Relaxed structures: WSi2

The outermost plane of Si on both faces of a (001) film of WSi2 was replaced by Ge or As. The film has 9 atoms in its cell. They relaxed, at the in-plane lattice that an earlier step gave it.

A (001) film of WSi2, about 12 Å thick, relaxed in PBEsol (GPAW):
9
Lattice="3.2024 0 0 0 3.2024 0 0 0 23.4044" pbc="T T F"
Si 0 0 6.555
W 1.601 1.601 7.812
Si 0 0 9.09
Si 1.601 1.601 10.39
W 0 0 11.702
Si 1.601 1.601 13.014
Si 0 0 14.314
W 1.601 1.601 15.593
Si 0 0 16.85

A (001) film of WSi2, about 12 Å thick, with Ge for the outermost Si, relaxed in PBEsol (GPAW):
9
Lattice="3.2024 0 0 0 3.2024 0 0 0 23.2674" pbc="T T F"
Ge 0 0 6.287
W 1.601 1.601 7.76
Si 0 0 8.988
Si 1.601 1.601 10.325
W 0 0 11.634
Si 1.601 1.601 12.942
Si 0 0 14.279
W 1.601 1.601 15.507
Ge 0 0 16.981

A (001) film of WSi2, about 12 Å thick, with As for the outermost Si, relaxed in PBEsol (GPAW):
9
Lattice="3.2024 0 0 0 3.2024 0 0 0 23.2674" pbc="T T F"
As 0 0 6.239
W 1.601 1.601 7.74
Si 0 0 9.002
Si 1.601 1.601 10.321
W 0 0 11.634
Si 1.601 1.601 12.947
Si 0 0 14.265
W 1.601 1.601 15.527
As 0 0 17.029
